Relaxed structures: YS

In YS, a fraction x of the Y atoms was replaced by Sc. Every composition used one cell of 8 atoms with 4 of these sites, and the atoms and the lattice relaxed.

YS (Fm-3m), relaxed in LDA (Quantum ESPRESSO):
{"group": "Fm-3m", "cell": {"a": 5.415}, "sites": [["S", "4a", 0, 0, 0], ["Y", "4b", 0, 0, 0.5]]}

YScS2 (P4/mmm), relaxed in PBEsol (VASP):
{"group": "P4/mmm", "cell": {"a": 3.767, "c": 5.325}, "sites": [["S", "1a", 0, 0, 0], ["S", "1d", 0.5, 0.5, 0.5], ["Sc", "1b", 0, 0, 0.5], ["Y", "1c", 0.5, 0.5, 0]]}

YScS2 (P4/mmm), relaxed in LDA (Quantum ESPRESSO):
{"group": "P4/mmm", "cell": {"a": 3.734, "c": 5.277}, "sites": [["S", "1a", 0, 0, 0], ["S", "1d", 0.5, 0.5, 0.5], ["Sc", "1b", 0, 0, 0.5], ["Y", "1c", 0.5, 0.5, 0]]}
